Relaxed structures: MgCdZn2Te4

In MgCdZn2Te4, one Zn atom in 8 was replaced by Ga or In. All runs used one cell of 32 atoms, in which the atoms and the lattice relaxed.

MgCdZn2Te4 (Amm2), relaxed in r2SCAN:
{"group": "Amm2", "cell": {"a": 4.448, "b": 8.883, "c": 12.742}, "sites": [["Cd", "2a", 0, 0, 0.2488], ["Mg", "2a", 0, 0, 0.7514], ["Te", "2b", 0.5, 0, 0.3846], ["Te", "2b", 0.5, 0, 0.883], ["Te", "4d", 0, 0.2464, 0.6161], ["Zn", "4e", 0.5, 0.2496, 0.0001]]}

Ga substituting for Zn in MgCdZn2Te4 (Amm2), 1 in 8, relaxed in r2SCAN:
32
Lattice="-8.9506 0 0 4.4753 -8.9318 0.0012 0 -0.0017 12.7467" pbc="T T T"
Zn -2.238 -6.724 0.004
Zn -6.713 -2.225 0.011
Te -2.238 -4.478 1.442
Te 2.238 -8.915 1.458
Te -6.713 -4.457 1.484
Te -6.713 -0.007 1.511
Mg 0.025 -8.909 3.15
Mg 4.45 -8.909 3.15
Cd -4.456 -4.49 3.181
Cd -0.019 -4.49 3.181
Te -4.356 -2.201 4.831
Te -0.119 -2.201 4.831
Te -4.475 -6.729 4.9
Te 0 -6.729 4.9
Ga -6.713 -2.248 6.314
Zn -2.238 -6.657 6.378
Zn 2.238 -6.736 6.378
Zn -2.238 -2.235 6.409
Te -2.238 -8.857 7.88
Te 2.238 -4.563 7.922
Te -2.238 -4.45 7.882
Te -2.238 -0.015 7.862
Cd 0.007 -8.921 9.596
Cd 4.468 -8.921 9.596
Mg -4.465 -4.479 9.567
Mg -0.011 -4.479 9.567
Te -4.472 -6.668 11.286
Te -0.003 -6.668 11.286
Te -4.483 -2.263 11.269
Te 0.008 -2.263 11.269
Zn 2.238 -6.682 12.743
Zn -2.238 -2.229 12.734

Ga substituting for Zn in MgCdZn2Te4 (Amm2), 1 in 8, relaxed in PBEsol:
32
Lattice="-8.8943 0 0 4.4471 -8.8421 0.0036 0 -0.0052 12.6637" pbc="T T T"
Zn -2.224 -6.651 0.002
Zn -6.671 -2.206 0.012
Te 2.224 -8.826 1.442
Te -2.224 -4.433 1.443
Te -6.671 -4.414 1.483
Te -6.671 -0.004 1.492
Mg 0.026 -8.818 3.129
Mg 4.421 -8.818 3.129
Cd -4.429 -4.453 3.158
Cd -0.018 -4.453 3.158
Te -4.324 -2.19 4.814
Te -0.124 -2.19 4.814
Te -4.447 -6.658 4.879
Te 0 -6.658 4.879
Ga -6.671 -2.216 6.244
Zn 2.224 -6.66 6.33
Zn -2.224 -6.61 6.332
Zn -2.224 -2.212 6.39
Te -2.224 -8.793 7.835
Te 2.224 -4.482 7.843
Te -2.224 -4.421 7.824
Te -2.224 -0.003 7.82
Cd 0.009 -8.844 9.536
Cd 4.438 -8.844 9.536
Mg -4.438 -4.428 9.501
Mg -0.009 -4.428 9.501
Te -4.445 -6.61 11.214
Te -0.003 -6.61 11.214
Te -4.455 -2.237 11.209
Te 0.008 -2.237 11.209
Zn 2.224 -6.617 12.658
Zn -2.224 -2.215 12.652

In substituting for Zn in MgCdZn2Te4 (Amm2), 1 in 8, relaxed in r2SCAN:
32
Lattice="-8.9982 0 0 4.4991 -8.9626 0.0098 0 -0.014 12.788" pbc="T T T"
Zn -2.25 -6.767 0.011
Zn -6.749 -2.232 0.015
Te 2.25 -8.926 1.447
Te -2.25 -4.507 1.425
Te -6.749 -4.466 1.498
Te -6.749 -0.01 1.524
Mg 0.04 -8.911 3.143
Mg 4.459 -8.911 3.143
Cd -4.466 -4.539 3.165
Cd -0.033 -4.539 3.165
Te -4.274 -2.209 4.759
Te -0.225 -2.209 4.759
Te -4.5 -6.751 4.929
Te 0 -6.751 4.929
In -6.749 -2.279 6.315
Zn 2.25 -6.796 6.402
Zn -2.25 -6.661 6.403
Zn -2.25 -2.249 6.448
Te -2.25 -4.457 7.918
Te -2.25 -0.036 7.893
Te -2.25 -8.802 7.986
Te 2.25 -4.692 8.043
Mg -4.467 -4.513 9.632
Mg -0.032 -4.513 9.632
Cd 0.028 -8.958 9.657
Cd 4.471 -8.958 9.657
Te -4.494 -6.704 11.346
Te -0.005 -6.704 11.346
Te -4.508 -2.278 11.315
Te 0.009 -2.278 11.315
Zn 2.25 -6.698 12.788
Zn -2.25 -2.247 12.773

In substituting for Zn in MgCdZn2Te4 (Amm2), 1 in 8, relaxed in PBEsol:
32
Lattice="-8.9228 0 0 4.4614 -8.89 0.0019 0 -0.0027 12.7023" pbc="T T T"
Zn -2.231 -6.712 0.002
Zn -6.692 -2.219 0.014
Te 2.231 -8.86 1.416
Te -2.231 -4.475 1.414
Te -6.692 -4.432 1.49
Te -6.692 -0.013 1.501
Mg 0.04 -8.835 3.113
Mg 4.421 -8.835 3.113
Cd -4.428 -4.502 3.14
Cd -0.033 -4.502 3.14
Te -4.232 -2.199 4.729
Te -0.229 -2.199 4.729
Te -4.46 -6.689 4.895
Te -0.001 -6.689 4.895
Zn 2.231 -6.734 6.348
In -6.692 -2.238 6.264
Zn -2.231 -6.605 6.353
Zn -2.231 -2.222 6.419
Te -2.231 -0.022 7.848
Te -2.231 -8.721 7.935
Te -2.231 -4.42 7.851
Te 2.231 -4.638 7.958
Cd 0.03 -8.874 9.589
Cd 4.432 -8.874 9.589
Mg -4.431 -4.463 9.559
Mg -0.03 -4.463 9.559
Te -4.471 -2.243 11.243
Te 0.009 -2.243 11.243
Te -4.459 -6.643 11.268
Te -0.003 -6.643 11.268
Zn 2.231 -6.631 12.699
Zn -2.231 -2.224 12.686
